Relaxed structures from a DFT study of Ga on Si's site in SiC (F-43m)

They can include metastable forms and reference structures, such as a clean host or a free molecule. Learned potentials proposed many of the starting structures, and made any amorphous part.

A periodic cell (C36GaSi35, charge -1), relaxed in r2SCAN:
72
Lattice="0 -4.3567 8.7134 8.7134 0 4.3567 -4.3567 8.7134 0" pbc="T T T"
Ga 0.001 -0.001 0
C -1.087 3.267 1.089
C 1.153 1.151 1.152
Si 2.182 0.016 2.18
Si 0.019 2.182 2.178
Si -2.177 4.358 2.175
Si 2.184 4.363 2.184
Si 0.001 6.539 2.179
C 1.091 -1.089 3.265
C -1.084 1.092 3.259
C 3.282 1.089 3.282
C 1.093 3.282 3.277
C -1.088 5.446 3.267
C 3.265 5.454 3.271
C 1.091 7.625 3.27
Si 0 0.004 4.346
Si 6.535 2.183 4.341
Si 4.366 0.002 4.362
Si -2.172 2.175 4.353
Si 2.183 2.183 4.357
Si 0.003 4.356 4.359
Si 4.354 4.368 4.356
Si -2.181 6.535 4.356
Si 2.176 6.535 4.375
C 3.268 -1.091 5.446
C 1.093 1.088 5.442
C 5.451 1.09 5.45
C -1.08 3.266 5.433
C 3.268 3.271 5.45
C -3.267 5.443 5.446
C 1.075 5.435 5.448
C 5.446 5.448 5.447
C 3.205 7.562 5.509
Si -0.015 -2.177 6.531
Si 2.178 -0.003 6.536
Si 6.535 -0.015 6.538
Si 0 2.175 6.532
Si 4.362 2.179 6.535
Si -2.178 4.339 6.532
Si 2.175 4.357 6.54
Si -0.003 6.531 6.539
Si 4.342 6.533 6.538
C 1.093 -1.096 7.622
C 5.431 -1.089 7.631
C -1.075 1.074 7.623
C 3.267 1.09 7.623
C -3.206 3.203 7.562
C 1.085 3.264 7.626
C 5.448 3.267 7.625
C -1.097 5.443 7.622
C 3.268 5.432 7.638
Si 2.181 -2.179 8.729
Si 6.53 -2.178 8.712
Si 0.006 -0.008 8.711
Si 4.359 0 8.716
Si -2.176 2.176 8.697
Si 2.179 2.179 8.717
Si -0.01 4.358 8.71
Si 4.355 4.352 8.722
C 5.429 -3.269 9.791
C 3.273 -1.073 9.803
C 7.626 -1.079 9.786
C 1.089 1.088 9.803
C 5.447 1.081 9.787
C -1.091 3.266 9.802
C 3.266 3.264 9.808
Si 4.355 -2.171 10.892
Si 6.536 0.002 10.885
Si 4.373 2.176 10.891
Si 2.175 4.373 10.891
C 7.561 -3.204 11.918
C 5.435 -1.073 11.982

A periodic cell (C72GaSi71, charge -1), relaxed in r2SCAN:
144
Lattice="-8.7134 -6.535 6.535 -8.7134 -6.535 -6.535 8.7134 -6.535 6.535" pbc="T T T"
Si -6.532 -6.518 -4.353
C -7.626 -7.622 -3.269
C -5.431 -5.442 -3.251
Si -10.894 -8.718 -2.176
Si -6.54 -8.708 -2.183
Si -8.713 -6.535 -2.183
Si -4.352 -6.529 -2.173
C -11.984 -9.805 -1.085
C -7.623 -9.804 -1.089
C -3.282 -9.786 -1.093
C -9.8 -7.627 -1.088
C -5.451 -7.618 -1.091
C -3.263 -5.444 -1.083
Si -10.895 -10.893 0.002
Si -6.532 -10.892 -0.002
Si -2.182 -10.887 -0.018
Si -8.713 -8.716 0.001
Si -4.361 -8.708 -0.006
Si 0 -8.719 0
Si -6.54 -6.535 0
Si -2.173 -6.535 -0.001
Si -4.362 -4.362 0.006
Si 0 -4.352 0
Si -2.182 -2.183 0.017
Ga 0 0 0
C -11.984 -11.981 1.09
C -7.622 -11.986 1.084
C -3.263 -11.983 1.086
C -9.803 -9.805 1.09
C -5.442 -9.805 1.085
C -1.088 -9.804 1.087
C -7.626 -7.626 1.089
C -3.262 -7.625 1.082
C 1.087 -7.624 1.092
C -5.451 -5.452 1.09
C -1.088 -5.446 1.091
C -3.282 -3.284 1.093
C 1.087 -3.266 1.087
C 1.154 -11.915 1.155
C -1.154 -1.155 1.155
Si -10.894 -13.068 2.178
Si -6.532 -13.072 2.177
Si -2.182 -13.087 2.183
Si -13.068 -10.886 2.183
Si -8.71 -10.898 2.173
Si -4.35 -10.898 2.172
Si 0.015 -10.888 2.182
Si -10.887 -8.709 2.183
Si -6.533 -8.719 2.176
Si -2.174 -8.718 2.173
Si 2.181 -8.711 2.183
Si -8.714 -6.535 2.183
Si -4.352 -6.541 2.172
Si -0.001 -6.535 2.181
Si -2.181 -4.359 2.183
Si 2.173 -4.352 2.173
Si -0.016 -2.182 2.182
C -11.985 -14.155 3.265
C -7.623 -14.16 3.265
C -3.282 -14.163 3.284
C -9.803 -11.981 3.266
C -5.442 -11.985 3.265
C -1.088 -11.983 3.266
C -11.976 -9.799 3.271
C -7.624 -9.819 3.251
C -3.263 -9.806 3.264
C 1.089 -9.786 3.283
C -9.801 -7.622 3.269
C -5.431 -7.628 3.251
C -1.091 -7.624 3.269
C 3.271 -7.62 3.27
C -3.272 -5.45 3.27
C 1.089 -5.445 3.27
C -1.09 -3.283 3.284
C 3.262 -3.263 3.263
Si -6.54 -15.254 4.362
Si -10.894 -15.246 4.351
Si -8.713 -13.071 4.354
Si -4.361 -13.076 4.362
Si -10.887 -10.887 4.361
Si -6.532 -10.895 4.352
Si -2.175 -10.897 4.352
Si 2.181 -10.886 4.358
Si -8.698 -8.717 4.352
Si -4.356 -8.72 4.351
Si 0.003 -8.708 4.362
Si 4.363 -8.708 4.361
Si -6.532 -6.552 4.352
Si -2.182 -6.537 4.357
Si 2.18 -6.532 4.357
Si -4.363 -4.362 4.362
Si -0.004 -4.362 4.363
Si 4.355 -4.351 4.351
C -7.627 -16.339 5.447
C -9.801 -14.159 5.443
C -7.626 -11.982 5.444
C -3.262 -11.987 5.445
C 1.088 -11.978 5.446
C -9.801 -9.802 5.447
C -5.431 -9.82 5.443
C -1.09 -9.8 5.445
C 3.271 -9.8 5.449
C -7.559 -7.69 5.38
C -3.271 -7.626 5.445
C 5.45 -7.622 5.447
C -5.45 -5.448 5.448
C 3.27 -5.445 5.444
C -5.451 -14.161 5.452
C 1.091 -7.619 5.45
C -1.092 -5.451 5.451
Si -4.352 -15.243 6.541
Si -6.54 -13.071 6.535
Si -2.173 -13.07 6.535
Si -4.353 -10.898 6.529
Si -0.001 -10.889 6.534
Si -6.532 -8.718 6.517
Si -2.181 -8.713 6.532
Si 2.18 -8.713 6.537
Si -4.364 -6.535 6.535
Si 0 -6.535 6.535
Si 4.364 -6.535 6.534
Si -6.532 -17.422 6.552
C -5.431 -16.321 7.628
C -3.263 -14.153 7.625
C -5.452 -11.98 7.618
C -1.088 -11.978 7.623
C -3.272 -9.801 7.62
C 1.089 -9.801 7.624
C -5.45 -7.622 7.622
C -1.091 -7.62 7.619
C 3.271 -7.625 7.625
Si -4.362 -13.065 8.708
Si -2.182 -10.887 8.711
Si 2.173 -10.897 8.718
Si -4.364 -8.708 8.708
Si -0.004 -8.708 8.708
Si 4.355 -8.719 8.719
C -3.283 -11.978 9.786
C 1.087 -11.983 9.804
C -1.09 -9.787 9.786
C 3.263 -9.807 9.806
Si -2.182 -13.053 10.887
Si -0.016 -10.888 10.888
C -1.155 -11.915 11.914

A periodic cell (C36GaSi35, charge -1), relaxed in HSE06:
72
Lattice="0 -4.3567 8.7134 8.7134 0 4.3567 -4.3567 8.7134 0" pbc="T T T"
Ga 0.001 -0.001 0
C -1.087 3.267 1.089
C 1.153 1.151 1.152
Si 2.182 0.016 2.18
Si 0.019 2.182 2.178
Si -2.177 4.358 2.175
Si 2.184 4.363 2.184
Si 0.001 6.539 2.179
C 1.091 -1.089 3.265
C -1.084 1.092 3.259
C 3.282 1.089 3.282
C 1.093 3.282 3.277
C -1.088 5.446 3.267
C 3.265 5.454 3.271
C 1.091 7.625 3.27
Si 0 0.004 4.346
Si 6.535 2.183 4.341
Si 4.366 0.002 4.362
Si -2.172 2.175 4.353
Si 2.183 2.183 4.357
Si 0.003 4.356 4.359
Si 4.354 4.368 4.356
Si -2.181 6.535 4.356
Si 2.176 6.535 4.375
C 3.268 -1.091 5.446
C 1.093 1.088 5.442
C 5.451 1.09 5.45
C -1.08 3.266 5.433
C 3.268 3.271 5.45
C -3.267 5.443 5.446
C 1.075 5.435 5.448
C 5.446 5.448 5.447
C 3.205 7.562 5.509
Si -0.015 -2.177 6.531
Si 2.178 -0.003 6.536
Si 6.535 -0.015 6.538
Si 0 2.175 6.532
Si 4.362 2.179 6.535
Si -2.178 4.339 6.532
Si 2.175 4.357 6.54
Si -0.003 6.531 6.539
Si 4.342 6.533 6.538
C 1.093 -1.096 7.622
C 5.431 -1.089 7.631
C -1.075 1.074 7.623
C 3.267 1.09 7.623
C -3.206 3.203 7.562
C 1.085 3.264 7.626
C 5.448 3.267 7.625
C -1.097 5.443 7.622
C 3.268 5.432 7.638
Si 2.181 -2.179 8.729
Si 6.53 -2.178 8.712
Si 0.006 -0.008 8.711
Si 4.359 0 8.716
Si -2.176 2.176 8.697
Si 2.179 2.179 8.717
Si -0.01 4.358 8.71
Si 4.355 4.352 8.722
C 5.429 -3.269 9.791
C 3.273 -1.073 9.803
C 7.626 -1.079 9.786
C 1.089 1.088 9.803
C 5.447 1.081 9.787
C -1.091 3.266 9.802
C 3.266 3.264 9.808
Si 4.355 -2.171 10.892
Si 6.536 0.002 10.885
Si 4.373 2.176 10.891
Si 2.175 4.373 10.891
C 7.561 -3.204 11.918
C 5.435 -1.073 11.982

A periodic cell (C36GaSi35, net moment 1 μB), relaxed in HSE06:
72
Lattice="0 -4.3567 8.7134 8.7134 0 4.3567 -4.3567 8.7134 0" pbc="T T T"
C -1.092 3.274 1.085
C 1.162 1.171 1.16
Si 2.182 -0.013 2.181
Si -0.006 2.19 2.183
Si -2.183 4.359 2.177
Si 2.18 4.36 2.182
Si 0 6.533 2.181
C 1.085 -1.093 3.266
C -1.091 1.093 3.26
C 3.275 1.093 3.274
C 1.098 3.285 3.278
C -1.091 5.446 3.268
C 3.266 5.457 3.274
C 1.09 7.625 3.271
Si -0.002 0.004 4.345
Si 6.527 2.189 4.344
Si 4.36 -0.004 4.359
Si -2.177 2.179 4.352
Si 2.18 2.18 4.356
Si -0.003 4.356 4.356
Si 4.35 4.362 4.357
Si -2.183 6.531 4.358
Si 2.17 6.529 4.37
C 3.267 -1.09 5.444
C 1.09 1.089 5.439
C 5.445 1.093 5.443
C -1.079 3.266 5.432
C 3.266 3.271 5.448
C -3.268 5.443 5.448
C 1.08 5.437 5.449
C 5.442 5.447 5.446
C 3.21 7.57 5.515
Si -0.011 -2.171 6.523
Si 4.353 -2.18 6.537
Si 2.18 0 6.532
Si 6.525 -0.014 6.54
Si 0 2.174 6.531
Si 4.358 2.179 6.533
Si -2.174 4.339 6.526
Si 2.175 4.353 6.54
Si 4.34 6.522 6.542
C 1.092 -1.089 7.619
C 5.43 -1.088 7.632
C -1.075 1.074 7.621
C 3.267 1.092 7.622
C -3.199 3.211 7.57
C 1.086 3.263 7.626
C 5.445 3.268 7.624
C -1.09 5.441 7.623
C 3.266 5.429 7.639
Si 2.188 -2.172 8.706
Si 6.532 -2.179 8.71
Si 0.005 -0.006 8.709
Si 4.355 0 8.71
Si -2.173 2.163 8.698
Si 2.18 2.178 8.716
Si -0.006 4.35 8.71
Si 4.355 4.349 8.721
C 5.435 -3.268 9.795
C 3.277 -1.07 9.811
C 7.624 -1.076 9.783
C 1.09 1.089 9.804
C 5.446 1.084 9.793
C -1.091 3.261 9.799
C 3.268 3.263 9.811
Si 4.356 -2.177 10.892
Si 6.537 -0.002 10.886
Si 4.367 2.17 10.888
Si 2.175 4.361 10.891
C 7.566 -3.189 11.922
C 5.431 -1.072 11.979
Ga 4.337 4.331 13.052

A periodic cell (C36GaSi35, charge -1), relaxed in DD-RSH-CAM:
72
Lattice="0 -4.3567 8.7134 8.7134 0 4.3567 -4.3567 8.7134 0" pbc="T T T"
Ga 0 -0.001 0
C -1.086 3.266 1.089
C 1.161 1.157 1.158
Si 2.187 0.017 2.186
Si 0.022 2.188 2.182
Si -2.176 4.358 2.174
Si 2.183 4.367 2.185
Si -0.002 6.541 2.179
C 1.091 -1.09 3.264
C -1.083 1.092 3.257
C 3.285 1.091 3.285
C 1.097 3.285 3.28
C -1.09 5.447 3.267
C 3.264 5.457 3.273
C 1.089 7.625 3.27
Si 0.003 0.006 4.344
Si -2.172 2.175 4.349
Si 6.532 2.188 4.34
Si 4.367 0.002 4.365
Si 2.185 2.183 4.359
Si 0.001 4.358 4.358
Si 4.352 4.37 4.357
Si -2.183 6.534 4.357
Si 2.169 6.532 4.377
C 3.267 -1.091 5.445
C 1.095 1.087 5.443
C 5.455 1.09 5.449
C -1.077 3.261 5.43
C -3.27 5.443 5.446
C 5.446 5.449 5.447
C 3.27 3.271 5.451
C 1.072 5.433 5.453
C 3.199 7.554 5.515
Si -0.016 -2.171 6.526
Si 4.348 -2.183 6.54
Si 2.179 -0.004 6.537
Si 6.532 -0.016 6.541
Si 0.002 2.174 6.531
Si 4.362 2.177 6.534
Si -2.175 4.337 6.526
Si 2.175 4.355 6.54
Si 4.341 6.528 6.544
C 1.093 -1.096 7.623
C 5.429 -1.092 7.632
C -1.072 1.072 7.622
C 3.265 1.092 7.623
C -3.199 3.197 7.556
C 1.086 3.263 7.626
C 5.448 3.267 7.622
C -1.1 5.44 7.623
C 3.265 5.428 7.641
Si 2.186 -2.172 8.73
Si 6.529 -2.179 8.712
Si 0.008 -0.008 8.713
Si 4.357 0.001 8.713
Si -2.171 2.17 8.697
Si 2.18 2.18 8.719
Si 4.356 4.349 8.722
Si -0.012 4.356 8.708
C 5.426 -3.268 9.788
C 3.276 -1.07 9.808
C 7.625 -1.075 9.781
C 1.088 1.091 9.804
C 5.449 1.079 9.783
C -1.094 3.267 9.802
C 3.267 3.263 9.81
Si 4.357 -2.171 10.893
Si 6.537 0.002 10.884
Si 4.374 2.171 10.888
Si 2.17 4.373 10.887
C 7.555 -3.198 11.911
C 5.433 -1.069 11.98

A periodic cell (C36GaSi35, net moment 1 μB), relaxed in DD-RSH-CAM:
72
Lattice="0 -4.3567 8.7134 8.7134 0 4.3567 -4.3567 8.7134 0" pbc="T T T"
C -1.093 3.274 1.085
C 1.171 1.178 1.169
Si 2.185 -0.016 2.185
Si -0.01 2.193 2.185
Si -2.183 4.36 2.177
Si 2.18 4.361 2.181
Si 0 6.533 2.181
C 1.085 -1.094 3.267
C -1.091 1.093 3.26
C 3.276 1.093 3.275
C 1.099 3.285 3.278
C -1.091 5.446 3.268
C 3.266 5.457 3.274
C 1.091 7.625 3.271
Si -0.002 0.004 4.345
Si 6.525 2.19 4.343
Si 4.361 -0.004 4.36
Si -2.178 2.179 4.352
Si 2.18 2.18 4.357
Si -0.004 4.356 4.356
Si 4.35 4.363 4.357
Si -2.183 6.531 4.359
Si 2.169 6.529 4.37
C 3.267 -1.09 5.444
C 1.09 1.089 5.439
C 5.445 1.093 5.443
C -1.079 3.266 5.432
C 3.266 3.27 5.448
C -3.269 5.442 5.448
C 1.08 5.437 5.449
C 5.442 5.447 5.445
C 3.208 7.568 5.519
Si -0.011 -2.169 6.522
Si 4.353 -2.18 6.536
Si 2.18 0 6.531
Si 6.524 -0.014 6.541
Si 0 2.174 6.532
Si 4.358 2.179 6.533
Si -2.173 4.339 6.525
Si 2.175 4.353 6.54
Si 4.34 6.521 6.543
C 1.092 -1.089 7.619
C 5.43 -1.088 7.632
C -1.075 1.072 7.621
C 3.266 1.092 7.622
C -3.195 3.208 7.568
C 1.086 3.262 7.626
C 5.444 3.268 7.623
C -1.09 5.441 7.622
C 3.266 5.428 7.639
Si 2.19 -2.169 8.703
Si 6.532 -2.179 8.71
Si 0.006 -0.006 8.709
Si 4.355 0.001 8.71
Si -2.172 2.162 8.698
Si 2.179 2.178 8.716
Si 4.354 4.349 8.721
Si -0.006 4.35 8.71
C 5.434 -3.268 9.794
C 3.277 -1.07 9.811
C 7.624 -1.076 9.782
C 1.09 1.088 9.804
C 5.446 1.084 9.793
C -1.09 3.26 9.799
C 3.268 3.263 9.811
Si 4.356 -2.176 10.891
Si 6.537 -0.002 10.886
Si 4.367 2.169 10.887
Si 2.174 4.362 10.89
C 7.563 -3.186 11.92
C 5.43 -1.071 11.979
Ga 4.332 4.327 13.046
